Relaxed structures: SnSi4C5

One point defect at a time was put into SnSi4C5: C vacancy (site 3 of 5); C-on-Si antisite (site 1 of 4); Si interstitial. The perfect cell has 30 atoms. Its lattice was held, and the atoms relaxed.

A neutral C vacancy (site 3 of 5) in SnSi4C5 (Cm), 30-atom cell, spin-polarized, relaxed in LDA (VASP):
29
Lattice="-5.2386 4.7296 -0.0005 5.2386 4.7296 0.0005 3.8093 0 -6.7457" pbc="T T T"
C 4.039 3.158 -6.734
C -1.228 4.73 -6.709
C 4.039 6.301 -6.734
Si 4.338 1.567 -5.691
Si 4.361 4.73 -5.717
Si 4.338 7.892 -5.691
C 6.154 4.73 -5.212
C 0.89 3.169 -5.148
C 0.89 6.29 -5.148
Si 1.409 1.566 -4.289
Si 1.409 7.893 -4.289
Si 1.458 4.73 -4.203
C 3.304 1.585 -4.105
C 3.356 4.73 -4.115
C 3.304 7.874 -4.105
Si 3.8 3.155 -3.136
Si -1.498 4.73 -3.11
Si 3.8 6.304 -3.136
C 0.408 1.54 -2.682
C 0.408 7.919 -2.682
Si 0.928 3.096 -1.769
Si 0.928 6.364 -1.769
Si 6.157 4.73 -1.703
C 2.763 3.15 -1.599
C 2.763 6.309 -1.599
C -2.484 4.73 -1.549
Sn -1.891 3.155 -0.302
Sn 3.336 4.73 -0.348
Sn -1.891 6.304 -0.302

A neutral C-on-Si antisite (site 1 of 4) in SnSi4C5 (Cm), 30-atom cell, relaxed in LDA (VASP):
30
Lattice="-5.2386 4.7296 -0.0005 5.2386 4.7296 0.0005 3.8093 0 -6.7457" pbc="T T T"
C 4.104 3.153 -6.733
C -1.244 4.752 -6.679
C 3.995 6.284 -6.678
Si 4.363 1.604 -5.651
Si 4.363 4.702 -5.651
Si 4.316 7.883 -5.686
C 0.901 3.153 -5.208
C 6.188 4.742 -5.198
C 0.949 6.293 -5.199
Si 1.448 1.61 -4.273
Si 1.448 4.696 -4.273
Si 1.38 7.883 -4.274
C 3.298 7.883 -4.08
C 3.376 1.758 -3.988
C 3.376 4.549 -3.988
C 3.79 3.153 -3.107
Si -1.448 4.763 -3.108
Si 3.791 6.273 -3.107
C 0.405 1.577 -2.672
C 0.405 4.729 -2.672
C 0.189 7.883 -2.7
Si 0.987 3.153 -1.776
C 2.895 3.153 -1.799
Si 6.099 4.719 -1.717
Si 0.86 6.317 -1.717
C -2.514 4.704 -1.594
C 2.725 6.332 -1.594
Sn 3.325 4.71 -0.39
Sn -1.913 6.326 -0.391
Sn -1.859 3.153 -0.34

A neutral Si interstitial in SnSi4C5 (Cm), 30-atom cell, relaxed in LDA (VASP):
31
Lattice="-5.2386 4.7296 -0.0005 5.2386 4.7296 0.0005 3.8093 0 -6.7457" pbc="T T T"
C 3.886 0.225 -6.741
C 4.091 3.088 -6.729
Si 4.912 7.062 -5.805
Si 4.359 1.612 -5.661
Si 4.364 4.582 -5.712
Si 3.338 8.384 -5.572
C 1.207 3.057 -5.266
C 6.163 4.744 -5.182
C 0.897 6.294 -5.127
Si 1.417 4.683 -4.339
Si 1.538 1.534 -4.231
Si 1.316 7.891 -4.171
C 3.321 4.745 -4.14
C 3.391 1.587 -4.037
C 3.13 8.031 -3.792
Si 3.831 6.351 -3.205
Si 3.779 3.194 -3.101
Si -1.449 4.815 -2.984
C 0.434 1.58 -2.697
C 0.42 4.654 -2.747
C 0.338 7.911 -2.589
Si 0.944 6.247 -1.882
Si 0.916 0.043 -1.658
Si 0.946 3.128 -1.74
C 2.767 6.402 -1.706
C 2.755 3.174 -1.609
C -2.473 4.88 -1.446
Sn -1.769 3.208 -0.453
Sn 3.177 4.837 -0.452
C 0.362 5.904 -0.211
Sn -1.784 6.465 -0.208
